Hexagonal Ti4Al3C6 from first principles

Ti4Al3C6 was modelled from Zr4Al3C6 (P63/mmc) by replacing Zr by Ti.

PBEsol: plane-wave DFT (VASP), gave the structure
MACE-MPA-0: machine-learned potential, relaxed for itself

Computing times, on virtual CPUs of a shared server
Method | k-points | One run
PBEsol (VASP) | 12×12×1 | 3 min on 4 CPUs
MACE-MPA-0 | n/a | 1 s on 1 CPU
One run is the wall time to compute the 26-atom cell from scratch, at fixed geometry with those k-points, plus any analysis of its bands, orbitals and charges, which differs between methods.

The density of states is a broadened average over interpolated bands, and can be 20% or more from the value at the Fermi level itself. The formation energy's elemental references include diamond-cubic C.

data_Ti4Al3C6
_symmetry_space_group_name_H-M 'P63/mmc'
_symmetry_Int_Tables_number 194
_cell_length_a 3.181
_cell_length_b 3.181
_cell_length_c 30.934
_cell_angle_alpha 90
_cell_angle_beta 90
_cell_angle_gamma 120
loop_
_atom_site_label
_atom_site_fract_x
_atom_site_fract_y
_atom_site_fract_z
C1 0.6667 0.3333 0.0788
C2 0.3333 0.6667 0.1601
C3 0.6667 0.3333 0.25
C4 0 0 0
Al1 0.6667 0.3333 0.1838
Al2 0.3333 0.6667 0.25
Ti1 0.3333 0.6667 0.0382
Ti2 0 0 0.1147

Property | Method and value
Formation energy (eV/atom) | PBEsol gives −0.563, MACE-MPA-0 gives −0.544
Volume per atom (Å³) | PBEsol gives 10.43, MACE-MPA-0 gives 10.76
Bulk modulus (GPa) | MACE-MPA-0 gives 227
Density of states within 0.4 eV of E_F (states/eV per atom) | PBEsol gives 0.12

It has no band gap in PBEsol, and the states at the Fermi level are mainly Ti d.

At 0 K, MACE-MPA-0 finds no imaginary vibration at the zone centre.